Crystal record: SrLaAgSe3 (Cmcm)

The starting structure is a calculated one from the Alexandria database (agm002239574).

r2SCAN: meta-GGA DFT (our DFT code), gave the structure
HSE06: hybrid DFT (our DFT code), at the r2SCAN geometry
PBEsol: plane-wave DFT (our DFT code), relaxed for itself

Computing times, on virtual CPUs of a shared AMD EPYC server
Method | k-points | One run
r2SCAN (our DFT code) | 7×7×3 | 2.5 min on 1 CPU
PBEsol (our DFT code) | 7×7×3 | 87 s on 1 CPU
HLE17 (VASP) | 7×7×3 | not given
r2SCAN+D3(BJ)-ATM (our DFT code) | 7×7×3 | 78 s on 1 CPU
B1WC (VASP) | 4×4×2 | not given
HSE06 (our DFT code) | 4×4×2 | 2.4 min on 2 CPUs
One run is the wall time to compute the 12-atom cell from scratch, at fixed geometry with those k-points, plus any analysis of its bands, orbitals and charges, which differs between methods.

The crystal is orthorhombic (Cmcm). Its primitive cell in POSCAR format:
SrLaAgSe3
1.0
2.1472 -6.9557 0
2.1472 6.9557 0
0 0 11.1701
Se Sr Ag La
6 2 2 2
Direct
0.9085 0.0915 0.25
0.0915 0.9085 0.75
0.6433 0.3567 0.0682
0.3567 0.6433 0.9318
0.3567 0.6433 0.5682
0.6433 0.3567 0.4318
0.2451 0.7549 0.25
0.7549 0.2451 0.75
0.5233 0.4767 0.25
0.4767 0.5233 0.75
0 0 0
0 0 0.5

Sr has 6 Se at 3.13 to 3.28 Å.

Band gap (eV): r2SCAN gives 1.97, HSE06 gives 2.31, PBEsol gives 1.55
Formation energy (eV/atom): r2SCAN gives −1.803, PBEsol gives −1.565
Volume per atom (Å³): r2SCAN gives 27.80, PBEsol gives 26.47
Mean static permittivity: r2SCAN gives 15.8, PBEsol gives 16.5
Harmonic-mean electron mass (m_e): r2SCAN gives 0.942, PBEsol gives 1.095
Harmonic-mean hole mass (m_e): r2SCAN gives 0.76, PBEsol gives 0.49

In r2SCAN the gap is indirect; the valence edge is mainly Se p; the conduction edge is mainly La d. PBEsol in the program GPAW has no result, as it didn't converge within the allowed steps.

At 0 K, r2SCAN finds no imaginary vibration at the zone centre, though PBEsol finds almost no stiffness against one strain.